Relaxed structures: GeWO5

A uniaxial stress strained GeWO5 along [100]. Positive strain is tensile. Indices refer to the conventional cell of the ordered crystal (Pmma). The atoms and the rest of the lattice relaxed, so that the only stress is the imposed one.

GeWO5 (Pmma), +0.5% uniaxial strain along [100], relaxed in PBE (VASP):
{"group": "Pmma", "cell": {"a": 6.8, "b": 3.73, "c": 6.161}, "sites": [["Ge", "2c", 0, 0, 0.5], ["O", "2d", 0, 0.5, 0.5], ["O", "2e", 0.25, 0, 0.6266], ["O", "2f", 0.25, 0.5, 0.9439], ["O", "4i", 0.0494, 0, 0.1795], ["W", "2e", 0.25, 0, 0.9463]]}

GeWO5 (Pmma), +1% uniaxial strain along [100], relaxed in PBE (VASP):
{"group": "Pmma", "cell": {"a": 6.833, "b": 3.729, "c": 6.144}, "sites": [["Ge", "2c", 0, 0, 0.5], ["O", "2d", 0, 0.5, 0.5], ["O", "2e", 0.25, 0, 0.6267], ["O", "2f", 0.25, 0.5, 0.9445], ["O", "4i", 0.0494, 0, 0.1797], ["W", "2e", 0.25, 0, 0.9472]]}

GeWO5 (Pmma), +1.5% uniaxial strain along [100], relaxed in PBE (VASP):
{"group": "Pmma", "cell": {"a": 6.867, "b": 3.729, "c": 6.127}, "sites": [["Ge", "2c", 0, 0, 0.5], ["O", "2d", 0, 0.5, 0.5], ["O", "2e", 0.25, 0, 0.6269], ["O", "2f", 0.25, 0.5, 0.9451], ["O", "4i", 0.0496, 0, 0.1798], ["W", "2e", 0.25, 0, 0.9481]]}

GeWO5 (Pmma), +1.5% uniaxial strain along [100], other dimensions held, relaxed in PBE (VASP):
{"group": "Pmma", "cell": {"a": 6.867, "b": 3.73, "c": 6.179}, "sites": [["Ge", "2c", 0, 0, 0.5], ["O", "2d", 0, 0.5, 0.5], ["O", "2e", 0.25, 0, 0.628], ["O", "2f", 0.25, 0.5, 0.9444], ["O", "4i", 0.0497, 0, 0.179], ["W", "2e", 0.25, 0, 0.9477]]}
